Relaxed structures: TaCoNi

In TaCoNi, every Ta atom was replaced by Zr or Nb. Each began in the structure of TaCoNi, and the atoms and the lattice relaxed within its symmetry.

TaCoNi (Cmcm), relaxed in optB88-vdW (VASP):
{"group": "Cmcm", "cell": {"a": 3.909, "b": 8.313, "c": 4.803}, "sites": [["Co", "4c", 0, 0.3968, 0.25], ["Ni", "4a", 0, 0, 0], ["Ta", "4c", 0, 0.295, 0.75]]}

TaCoNi (Cmcm), relaxed in SCAN+rVV10 (VASP):
{"group": "Cmcm", "cell": {"a": 3.844, "b": 8.236, "c": 4.728}, "sites": [["Co", "4c", 0, 0.3987, 0.25], ["Ni", "4a", 0, 0, 0], ["Ta", "4c", 0, 0.2941, 0.75]]}

TaCoNi (Cmcm), relaxed in LDA (SIESTA):
{"group": "Cmcm", "cell": {"a": 3.825, "b": 8.167, "c": 4.71}, "sites": [["Co", "4c", 0, 0.3988, 0.25], ["Ni", "4a", 0, 0, 0], ["Ta", "4c", 0, 0.295, 0.75]]}

ZrCoNi (Cmcm), relaxed in PBEsol (our DFT code):
{"group": "Cmcm", "cell": {"a": 3.874, "b": 8.674, "c": 4.901}, "sites": [["Co", "4c", 0, 0.4078, 0.25], ["Ni", "4a", 0, 0, 0], ["Zr", "4c", 0, 0.2982, 0.75]]}

ZrCoNi (Cmcm), relaxed in optB88-vdW (VASP):
{"group": "Cmcm", "cell": {"a": 3.91, "b": 8.74, "c": 4.977}, "sites": [["Co", "4c", 0, 0.404, 0.25], ["Ni", "4a", 0, 0, 0], ["Zr", "4c", 0, 0.2998, 0.75]]}

ZrCoNi (Cmcm), relaxed in HSE06 (our DFT code):
{"group": "Cmcm", "cell": {"a": 3.938, "b": 8.479, "c": 4.971}, "sites": [["Co", "4c", 0, 0.405, 0.25], ["Ni", "4a", 0, 0, 0], ["Zr", "4c", 0, 0.298, 0.75]]}

ZrCoNi (Cmcm), relaxed in HISS (our DFT code):
{"group": "Cmcm", "cell": {"a": 3.964, "b": 8.363, "c": 4.972}, "sites": [["Co", "4c", 0, 0.4062, 0.25], ["Ni", "4a", 0, 0, 0], ["Zr", "4c", 0, 0.2973, 0.75]]}

NbCoNi (Cmcm), relaxed in PBEsol (our DFT code):
{"group": "Cmcm", "cell": {"a": 3.853, "b": 8.245, "c": 4.771}, "sites": [["Co", "4c", 0, 0.398, 0.25], ["Nb", "4c", 0, 0.2968, 0.75], ["Ni", "4a", 0, 0, 0]]}

NbCoNi (Cmcm), relaxed in optB88-vdW (VASP):
{"group": "Cmcm", "cell": {"a": 3.901, "b": 8.287, "c": 4.831}, "sites": [["Co", "4c", 0, 0.395, 0.25], ["Nb", "4c", 0, 0.2976, 0.75], ["Ni", "4a", 0, 0, 0]]}

NbCoNi (Cmcm), relaxed in SCAN+rVV10 (VASP):
{"group": "Cmcm", "cell": {"a": 3.839, "b": 8.264, "c": 4.762}, "sites": [["Co", "4c", 0, 0.3985, 0.25], ["Nb", "4c", 0, 0.2964, 0.75], ["Ni", "4a", 0, 0, 0]]}

NbCoNi (Cmcm), relaxed in HSE06 (our DFT code):
{"group": "Cmcm", "cell": {"a": 3.894, "b": 8.16, "c": 4.774}, "sites": [["Co", "4c", 0, 0.3953, 0.25], ["Nb", "4c", 0, 0.2969, 0.75], ["Ni", "4a", 0, 0, 0]]}

NbCoNi (Cmcm), relaxed in HISS (our DFT code):
{"group": "Cmcm", "cell": {"a": 3.898, "b": 8.1, "c": 4.754}, "sites": [["Co", "4c", 0, 0.3963, 0.25], ["Nb", "4c", 0, 0.2969, 0.75], ["Ni", "4a", 0, 0, 0]]}

NbCoNi (Cmcm), relaxed in LDA (SIESTA):
{"group": "Cmcm", "cell": {"a": 3.825, "b": 8.175, "c": 4.738}, "sites": [["Co", "4c", 0, 0.3981, 0.25], ["Nb", "4c", 0, 0.2968, 0.75], ["Ni", "4a", 0, 0, 0]]}

ZrCoNi (Cmcm), held on the lattice of TaCoNi, relaxed in r2SCAN (our DFT code):
{"group": "Cmcm", "cell": {"a": 3.871, "b": 8.294, "c": 4.759}, "sites": [["Co", "4c", 0, 0.4075, 0.25], ["Ni", "4a", 0, 0, 0], ["Zr", "4c", 0, 0.2969, 0.75]]}

ZrCoNi (Cmcm), held on the lattice of TaCoNi, relaxed in PBEsol (our DFT code):
{"group": "Cmcm", "cell": {"a": 3.858, "b": 8.262, "c": 4.747}, "sites": [["Co", "4c", 0, 0.4066, 0.25], ["Ni", "4a", 0, 0, 0], ["Zr", "4c", 0, 0.2974, 0.75]]}

ZrCoNi (Cmcm), held on the lattice of TaCoNi, relaxed in optB88-vdW (VASP):
{"group": "Cmcm", "cell": {"a": 3.909, "b": 8.313, "c": 4.803}, "sites": [["Co", "4c", 0, 0.4037, 0.25], ["Ni", "4a", 0, 0, 0], ["Zr", "4c", 0, 0.2985, 0.75]]}

ZrCoNi (Cmcm), held on the lattice of TaCoNi, relaxed in HSE06 (our DFT code):
{"group": "Cmcm", "cell": {"a": 3.903, "b": 8.184, "c": 4.753}, "sites": [["Co", "4c", 0, 0.4036, 0.25], ["Ni", "4a", 0, 0, 0], ["Zr", "4c", 0, 0.298, 0.75]]}

ZrCoNi (Cmcm), held on the lattice of TaCoNi, relaxed in HISS (our DFT code):
{"group": "Cmcm", "cell": {"a": 3.908, "b": 8.113, "c": 4.734}, "sites": [["Co", "4c", 0, 0.4045, 0.25], ["Ni", "4a", 0, 0, 0], ["Zr", "4c", 0, 0.297, 0.75]]}
